Relaxed structures: LiNbO3

In LiNbO3, one Nb atom in 8 was replaced by Na or Pb. All runs used one cell of 40 atoms, in which the atoms and the lattice relaxed.

Na substituting for Nb in LiNbO3 (R-3), 1 in 8, spin-polarized, relaxed in r2SCAN:
{"group": "R3", "cell": {"a": 10.479, "c": 14.285}, "sites": [["Li", "3a", 0, 0, 0.1408], ["Li", "3a", 0, 0, 0.8293], ["Li", "9b", 0.0128, 0.5103, 0.8583], ["Li", "9b", 0.1615, 0.3412, 0.4714], ["Na", "3a", 0, 0, 0.6258], ["Nb", "3a", 0, 0, 0.3614], ["Nb", "9b", 0.0006, 0.491, 0.6478], ["Nb", "9b", 0.0039, 0.5159, 0.3592], ["O", "9b", 0.0021, 0.6841, 0.9284], ["O", "9b", 0.0067, 0.842, 0.7457], ["O", "9b", 0.016, 0.8274, 0.0789], ["O", "9b", 0.0227, 0.3556, 0.7444], ["O", "9b", 0.032, 0.2265, 0.5828], ["O", "9b", 0.1525, 0.4756, 0.5851], ["O", "9b", 0.1565, 0.012, 0.2609], ["O", "9b", 0.1754, 0.1449, 0.418]]}

Na substituting for Nb in LiNbO3 (R-3), 1 in 8, spin-polarized, relaxed in PBEsol:
{"group": "R3", "cell": {"a": 10.451, "c": 14.268}, "sites": [["Li", "3a", 0, 0, 0.1399], ["Li", "3a", 0, 0, 0.8265], ["Li", "9b", 0.0123, 0.505, 0.8584], ["Li", "9b", 0.1621, 0.3395, 0.4712], ["Na", "3a", 0, 0, 0.6196], ["Nb", "3a", 0, 0, 0.3602], ["Nb", "9b", 0.0002, 0.493, 0.6492], ["Nb", "9b", 0.0052, 0.5143, 0.3589], ["O", "9b", 0.0013, 0.3103, 0.0793], ["O", "9b", 0.0014, 0.6828, 0.9286], ["O", "9b", 0.0064, 0.8423, 0.7461], ["O", "9b", 0.0155, 0.8279, 0.0779], ["O", "9b", 0.0345, 0.2309, 0.5836], ["O", "9b", 0.1528, 0.4763, 0.5854], ["O", "9b", 0.1562, 0.0125, 0.2612], ["O", "9b", 0.1756, 0.1452, 0.4181]]}

Na substituting for Nb in LiNbO3 (R-3), 1 in 8, spin-polarized, relaxed in r2SCAN+rVV10:
{"group": "R3", "cell": {"a": 10.438, "c": 14.148}, "sites": [["Li", "3a", 0, 0, 0.1419], ["Li", "3a", 0, 0, 0.8304], ["Li", "9b", 0.0127, 0.5104, 0.8584], ["Li", "9b", 0.1625, 0.3395, 0.4711], ["Na", "3a", 0, 0, 0.6241], ["Nb", "3a", 0, 0, 0.3618], ["Nb", "9b", 0.0012, 0.4914, 0.6475], ["Nb", "9b", 0.0045, 0.516, 0.3594], ["O", "9b", 0.0004, 0.3118, 0.0785], ["O", "9b", 0.0011, 0.6834, 0.9274], ["O", "9b", 0.0054, 0.842, 0.7457], ["O", "9b", 0.0158, 0.8277, 0.0795], ["O", "9b", 0.0294, 0.2257, 0.5829], ["O", "9b", 0.1539, 0.4764, 0.5846], ["O", "9b", 0.1562, 0.0118, 0.2602], ["O", "9b", 0.1755, 0.1466, 0.4187]]}

Na substituting for Nb in LiNbO3 (R-3), 1 in 8, spin-polarized, relaxed in HSE06:
{"group": "R3", "cell": {"a": 10.48, "c": 14.381}, "sites": [["Li", "3a", 0, 0, 0.1391], ["Li", "3a", 0, 0, 0.8302], ["Li", "9b", 0.0141, 0.515, 0.8585], ["Li", "9b", 0.1594, 0.348, 0.4716], ["Na", "3a", 0, 0, 0.6319], ["Nb", "3a", 0, 0, 0.36], ["Nb", "9b", 0.001, 0.5174, 0.3583], ["Nb", "9b", 0.1551, 0.3339, 0.9818], ["O", "9b", 0.0041, 0.6867, 0.93], ["O", "9b", 0.0097, 0.8415, 0.7457], ["O", "9b", 0.0173, 0.8273, 0.0792], ["O", "9b", 0.0232, 0.3534, 0.7419], ["O", "9b", 0.0324, 0.226, 0.5823], ["O", "9b", 0.1516, 0.4747, 0.5867], ["O", "9b", 0.157, 0.012, 0.2607], ["O", "9b", 0.1753, 0.1407, 0.4163]]}

Pb substituting for Nb in LiNbO3 (R-3), 1 in 8, spin-polarized, relaxed in r2SCAN:
{"group": "R3", "cell": {"a": 10.5, "c": 14.248}, "sites": [["Li", "3a", 0, 0, 0.1426], ["Li", "3a", 0, 0, 0.8548], ["Li", "9b", 0.0029, 0.4945, 0.8579], ["Li", "9b", 0.0055, 0.5026, 0.1432], ["Nb", "3a", 0, 0, 0.3555], ["Nb", "9b", 0.1668, 0.8319, 0.9781], ["Nb", "9b", 0.1674, 0.338, 0.6901], ["O", "9b", 0.0093, 0.822, 0.0772], ["O", "9b", 0.0094, 0.3161, 0.0795], ["O", "9b", 0.0157, 0.8495, 0.7451], ["O", "9b", 0.0215, 0.6719, 0.59], ["O", "9b", 0.0265, 0.1971, 0.5843], ["O", "9b", 0.1526, 0.4795, 0.5901], ["O", "9b", 0.1584, 0.0156, 0.256], ["O", "9b", 0.1739, 0.1502, 0.4112], ["Pb", "3a", 0, 0, 0.6394]]}

Pb substituting for Nb in LiNbO3 (R-3), 1 in 8, spin-polarized, relaxed in PBEsol:
{"group": "R3", "cell": {"a": 10.474, "c": 14.213}, "sites": [["Li", "3a", 0, 0, 0.1429], ["Li", "3a", 0, 0, 0.853], ["Li", "9b", 0.003, 0.4942, 0.8579], ["Li", "9b", 0.0044, 0.5023, 0.1431], ["Nb", "3a", 0, 0, 0.3549], ["Nb", "9b", 0.1674, 0.8326, 0.9789], ["Nb", "9b", 0.1681, 0.3379, 0.6898], ["O", "9b", 0.0098, 0.3158, 0.0795], ["O", "9b", 0.0102, 0.8226, 0.0775], ["O", "9b", 0.0158, 0.8495, 0.7454], ["O", "9b", 0.022, 0.6724, 0.5904], ["O", "9b", 0.0268, 0.1988, 0.5839], ["O", "9b", 0.1528, 0.4793, 0.5899], ["O", "9b", 0.158, 0.0156, 0.256], ["O", "9b", 0.1742, 0.1498, 0.4115], ["Pb", "3a", 0, 0, 0.6375]]}

Pb substituting for Nb in LiNbO3 (R-3), 1 in 8, spin-polarized, relaxed in r2SCAN+rVV10:
{"group": "R3", "cell": {"a": 10.462, "c": 14.113}, "sites": [["Li", "3a", 0, 0, 0.143], ["Li", "3a", 0, 0, 0.8548], ["Li", "9b", 0.0029, 0.4969, 0.858], ["Li", "9b", 0.0045, 0.5015, 0.1427], ["Nb", "3a", 0, 0, 0.3561], ["Nb", "9b", 0.1672, 0.3347, 0.9778], ["Nb", "9b", 0.1681, 0.3375, 0.6904], ["O", "9b", 0.0092, 0.3167, 0.0798], ["O", "9b", 0.0099, 0.8229, 0.0779], ["O", "9b", 0.0136, 0.8484, 0.7455], ["O", "9b", 0.0207, 0.672, 0.5896], ["O", "9b", 0.0257, 0.1975, 0.5837], ["O", "9b", 0.1541, 0.4803, 0.5894], ["O", "9b", 0.1578, 0.0144, 0.2556], ["O", "9b", 0.1745, 0.1507, 0.4122], ["Pb", "3a", 0, 0, 0.6385]]}
